Relaxed structures: Au3Ni

Hydrostatic pressure was applied to Au3Ni. The atoms and the lattice relaxed at each pressure.

Au3Ni (Pm-3m), at 2 GPa, relaxed in PBEsol (GPAW):
{"group": "Pm-3m", "cell": {"a": 3.957}, "sites": [["Au", "3c", 0, 0.5, 0.5], ["Ni", "1a", 0, 0, 0]]}

Au3Ni (Pm-3m), at 4 GPa, relaxed in PBEsol (GPAW):
{"group": "Pm-3m", "cell": {"a": 3.944}, "sites": [["Au", "3c", 0, 0.5, 0.5], ["Ni", "1a", 0, 0, 0]]}

Au3Ni (Pm-3m), at 6 GPa, relaxed in PBEsol (GPAW):
{"group": "Pm-3m", "cell": {"a": 3.931}, "sites": [["Au", "3c", 0, 0.5, 0.5], ["Ni", "1a", 0, 0, 0]]}

Au3Ni (Pm-3m), at 8 GPa, relaxed in PBEsol (GPAW):
{"group": "Pm-3m", "cell": {"a": 3.919}, "sites": [["Au", "3c", 0, 0.5, 0.5], ["Ni", "1a", 0, 0, 0]]}
